Relaxed structures: NiTi

In NiTi, every Ni atom was replaced by Fe or Pt. Each began in the structure of NiTi, and the atoms and the lattice relaxed within its symmetry.

PtTi (Pm-3m), held on the lattice of NiTi, relaxed in PBEsol (VASP):
{"group": "Pm-3m", "cell": {"a": 2.967}, "sites": [["Pt", "1a", 0, 0, 0], ["Ti", "1b", 0.5, 0.5, 0.5]]}

PtTi (Pm-3m), held on the lattice of NiTi, relaxed in PBE (GPAW):
{"group": "Pm-3m", "cell": {"a": 3.009}, "sites": [["Pt", "1a", 0, 0, 0], ["Ti", "1b", 0.5, 0.5, 0.5]]}
